Relaxed structures: Pd

Biaxial strain was applied to pure Pd in the (110) plane. Positive strain is tensile. The atoms and the rest of the lattice relaxed, so that the only stress is the imposed one.

Pd (Fm-3m), relaxed in mBEEF (VASP):
{"group": "Fm-3m", "cell": {"a": 3.89}, "sites": [["Pd", "4a", 0, 0, 0]]}

Pd (Fm-3m), -1.6% biaxial strain in the (110) plane, relaxed in r2SCAN (our DFT code):
{"group": "Immm", "cell": {"a": 2.72, "b": 2.824, "c": 3.846}, "sites": [["Pd", "2a", 0, 0, 0]]}

Pd (Fm-3m), -1.6% biaxial strain in the (110) plane, relaxed in PBEsol (our DFT code):
{"group": "Immm", "cell": {"a": 2.696, "b": 2.796, "c": 3.813}, "sites": [["Pd", "2a", 0, 0, 0]]}

Pd (Fm-3m), -1.6% biaxial strain in the (110) plane, relaxed in AM05 (VASP):
{"group": "Immm", "cell": {"a": 2.691, "b": 2.791, "c": 3.806}, "sites": [["Pd", "2a", 0, 0, 0]]}

Pd (Fm-3m), -1.6% biaxial strain in the (110) plane, relaxed in mBEEF (VASP):
{"group": "Immm", "cell": {"a": 2.707, "b": 2.815, "c": 3.828}, "sites": [["Pd", "2a", 0, 0, 0]]}

Pd (Fm-3m), -1.6% biaxial strain in the (110) plane, relaxed in LAK (VASP):
{"group": "Immm", "cell": {"a": 2.805, "b": 2.911, "c": 3.966}, "sites": [["Pd", "2a", 0, 0, 0]]}

Pd (Fm-3m), -1.6% biaxial strain in the (110) plane, relaxed in HSE06 (our DFT code):
{"group": "Immm", "cell": {"a": 2.719, "b": 2.822, "c": 3.845}, "sites": [["Pd", "2a", 0, 0, 0]]}

Pd (Fm-3m), -0.8% biaxial strain in the (110) plane, relaxed in r2SCAN (our DFT code):
{"group": "Immm", "cell": {"a": 2.742, "b": 2.793, "c": 3.878}, "sites": [["Pd", "2a", 0, 0, 0]]}

Pd (Fm-3m), -0.8% biaxial strain in the (110) plane, relaxed in PBEsol (our DFT code):
{"group": "Immm", "cell": {"a": 2.718, "b": 2.767, "c": 3.844}, "sites": [["Pd", "2a", 0, 0, 0]]}

Pd (Fm-3m), -0.8% biaxial strain in the (110) plane, relaxed in AM05 (VASP):
{"group": "Immm", "cell": {"a": 2.713, "b": 2.761, "c": 3.837}, "sites": [["Pd", "2a", 0, 0, 0]]}

Pd (Fm-3m), -0.8% biaxial strain in the (110) plane, relaxed in mBEEF (VASP):
{"group": "Immm", "cell": {"a": 2.729, "b": 2.782, "c": 3.859}, "sites": [["Pd", "2a", 0, 0, 0]]}

Pd (Fm-3m), -0.8% biaxial strain in the (110) plane, relaxed in LAK (VASP):
{"group": "Immm", "cell": {"a": 2.827, "b": 2.879, "c": 3.998}, "sites": [["Pd", "2a", 0, 0, 0]]}

Pd (Fm-3m), -0.8% biaxial strain in the (110) plane, relaxed in HSE06 (our DFT code):
{"group": "Immm", "cell": {"a": 2.741, "b": 2.792, "c": 3.877}, "sites": [["Pd", "2a", 0, 0, 0]]}

Pd (Fm-3m), +0.8% biaxial strain in the (110) plane, relaxed in r2SCAN (our DFT code):
{"group": "Immm", "cell": {"a": 2.739, "b": 2.786, "c": 3.94}, "sites": [["Pd", "2a", 0, 0, 0]]}

Pd (Fm-3m), +0.8% biaxial strain in the (110) plane, relaxed in PBEsol (our DFT code):
{"group": "Immm", "cell": {"a": 2.717, "b": 2.762, "c": 3.906}, "sites": [["Pd", "2a", 0, 0, 0]]}

Pd (Fm-3m), +0.8% biaxial strain in the (110) plane, relaxed in AM05 (VASP):
{"group": "Immm", "cell": {"a": 2.712, "b": 2.757, "c": 3.899}, "sites": [["Pd", "2a", 0, 0, 0]]}

Pd (Fm-3m), +0.8% biaxial strain in the (110) plane, relaxed in mBEEF (VASP):
{"group": "Immm", "cell": {"a": 2.723, "b": 2.773, "c": 3.921}, "sites": [["Pd", "2a", 0, 0, 0]]}

Pd (Fm-3m), +0.8% biaxial strain in the (110) plane, relaxed in LAK (VASP):
{"group": "Immm", "cell": {"a": 2.824, "b": 2.873, "c": 4.063}, "sites": [["Pd", "2a", 0, 0, 0]]}

Pd (Fm-3m), +0.8% biaxial strain in the (110) plane, relaxed in HSE06 (our DFT code):
{"group": "Immm", "cell": {"a": 2.734, "b": 2.785, "c": 3.939}, "sites": [["Pd", "2a", 0, 0, 0]]}

Pd (Fm-3m), +1.6% biaxial strain in the (110) plane, relaxed in r2SCAN (our DFT code):
{"group": "Immm", "cell": {"a": 2.717, "b": 2.808, "c": 3.971}, "sites": [["Pd", "2a", 0, 0, 0]]}

Pd (Fm-3m), +1.6% biaxial strain in the (110) plane, relaxed in PBEsol (our DFT code):
{"group": "Immm", "cell": {"a": 2.697, "b": 2.784, "c": 3.937}, "sites": [["Pd", "2a", 0, 0, 0]]}

Pd (Fm-3m), +1.6% biaxial strain in the (110) plane, relaxed in AM05 (VASP):
{"group": "Immm", "cell": {"a": 2.693, "b": 2.779, "c": 3.93}, "sites": [["Pd", "2a", 0, 0, 0]]}

Pd (Fm-3m), +1.6% biaxial strain in the (110) plane, relaxed in mBEEF (VASP):
{"group": "Immm", "cell": {"a": 2.7, "b": 2.795, "c": 3.953}, "sites": [["Pd", "2a", 0, 0, 0]]}

Pd (Fm-3m), +1.6% biaxial strain in the (110) plane, relaxed in LAK (VASP):
{"group": "Immm", "cell": {"a": 2.801, "b": 2.896, "c": 4.095}, "sites": [["Pd", "2a", 0, 0, 0]]}

Pd (Fm-3m), +1.6% biaxial strain in the (110) plane, relaxed in HSE06 (our DFT code):
{"group": "Immm", "cell": {"a": 2.705, "b": 2.807, "c": 3.97}, "sites": [["Pd", "2a", 0, 0, 0]]}

Pd (Fm-3m), +1.6% biaxial strain in the (110) plane, other dimensions held, relaxed in r2SCAN (our DFT code):
{"group": "Immm", "cell": {"a": 2.764, "b": 2.808, "c": 3.971}, "sites": [["Pd", "2a", 0, 0, 0]]}

Pd (Fm-3m), +1.6% biaxial strain in the (110) plane, other dimensions held, relaxed in PBEsol (our DFT code):
{"group": "Immm", "cell": {"a": 2.74, "b": 2.784, "c": 3.937}, "sites": [["Pd", "2a", 0, 0, 0]]}

Pd (Fm-3m), +1.6% biaxial strain in the (110) plane, other dimensions held, relaxed in AM05 (VASP):
{"group": "Immm", "cell": {"a": 2.735, "b": 2.779, "c": 3.93}, "sites": [["Pd", "2a", 0, 0, 0]]}

Pd (Fm-3m), +1.6% biaxial strain in the (110) plane, other dimensions held, relaxed in mBEEF (VASP):
{"group": "Immm", "cell": {"a": 2.751, "b": 2.795, "c": 3.953}, "sites": [["Pd", "2a", 0, 0, 0]]}

Pd (Fm-3m), +1.6% biaxial strain in the (110) plane, other dimensions held, relaxed in LAK (VASP):
{"group": "Immm", "cell": {"a": 2.85, "b": 2.896, "c": 4.095}, "sites": [["Pd", "2a", 0, 0, 0]]}

Pd (Fm-3m), +1.6% biaxial strain in the (110) plane, other dimensions held, relaxed in HSE06 (our DFT code):
{"group": "Immm", "cell": {"a": 2.763, "b": 2.807, "c": 3.97}, "sites": [["Pd", "2a", 0, 0, 0]]}
